Relaxed structures: In3As2Sb

A uniaxial stress strained In3As2Sb along [100]. Positive strain is tensile. Indices refer to the conventional cell of the ordered crystal (Imm2). On the cubic axes of the simpler crystal in which As and Sb aren't told apart, [100] is of the type <110>. The atoms and the rest of the lattice relaxed, so that the only stress is the imposed one.

In3As2Sb (Imm2), -1% uniaxial strain along [100], relaxed in PBE (VASP):
{"group": "Imm2", "cell": {"a": 4.441, "b": 13.449, "c": 6.361}, "sites": [["As", "4d", 0, 0.3318, 0.9999], ["In", "2b", 0, 0.5, 0.7722], ["In", "4d", 0, 0.1745, 0.7403], ["Sb", "2a", 0, 0, 0.9974]]}

In3As2Sb (Imm2), -2% uniaxial strain along [100], relaxed in PBE (VASP):
{"group": "Imm2", "cell": {"a": 4.396, "b": 13.452, "c": 6.393}, "sites": [["As", "4d", 0, 0.3318, 0.9991], ["In", "2b", 0, 0.5, 0.7731], ["In", "4d", 0, 0.1745, 0.741], ["Sb", "2a", 0, 0, 0.9967]]}

In3As2Sb (Imm2), -3% uniaxial strain along [100], relaxed in PBE (VASP):
{"group": "Imm2", "cell": {"a": 4.351, "b": 13.455, "c": 6.425}, "sites": [["As", "4d", 0, 0.3317, 0.9982], ["In", "2b", 0, 0.5, 0.774], ["In", "4d", 0, 0.1744, 0.7418], ["Sb", "2a", 0, 0, 0.9959]]}

In3As2Sb (Imm2), -3% uniaxial strain along [100], other dimensions held, relaxed in PBE (VASP):
{"group": "Imm2", "cell": {"a": 4.351, "b": 13.447, "c": 6.329}, "sites": [["As", "4d", 0, 0.3319, 0.9984], ["In", "2b", 0, 0.5, 0.7741], ["In", "4d", 0, 0.1746, 0.7419], ["Sb", "2a", 0, 0, 0.9954]]}
